Relaxed structures: Cu2O

Hydrostatic pressure was applied to Cu2O. The atoms and the lattice relaxed at each pressure.

Cu2O (Pn-3m), relaxed in PBE+U (Quantum ESPRESSO):
{"group": "Pn-3m", "origin": 2, "cell": {"a": 4.38}, "sites": [["Cu", "4c", 0, 0, 0.5], ["O", "2a", 0.25, 0.25, 0.25]]}

Cu2O (Pn-3m), at 2 GPa, relaxed in r2SCAN (VASP):
{"group": "Pn-3m", "origin": 2, "cell": {"a": 4.236}, "sites": [["Cu", "4c", 0, 0, 0.5], ["O", "2a", 0.25, 0.25, 0.25]]}

Cu2O (Pn-3m), at 2 GPa, relaxed in PBE+U (Quantum ESPRESSO):
{"group": "Pn-3m", "origin": 2, "cell": {"a": 4.343}, "sites": [["Cu", "4c", 0, 0, 0.5], ["O", "2a", 0.25, 0.25, 0.25]]}

Cu2O (Pn-3m), at 4 GPa, relaxed in PBE+U (Quantum ESPRESSO):
{"group": "Pn-3m", "origin": 2, "cell": {"a": 4.32}, "sites": [["Cu", "4c", 0, 0, 0.5], ["O", "2a", 0.25, 0.25, 0.25]]}

Cu2O (Pn-3m), at 6 GPa, relaxed in r2SCAN (VASP):
{"group": "Pn-3m", "origin": 2, "cell": {"a": 4.198}, "sites": [["Cu", "4c", 0, 0, 0.5], ["O", "2a", 0.25, 0.25, 0.25]]}

Cu2O (Pn-3m), at 6 GPa, relaxed in PBE+U (Quantum ESPRESSO):
{"group": "Pn-3m", "origin": 2, "cell": {"a": 4.294}, "sites": [["Cu", "4c", 0, 0, 0.5], ["O", "2a", 0.25, 0.25, 0.25]]}
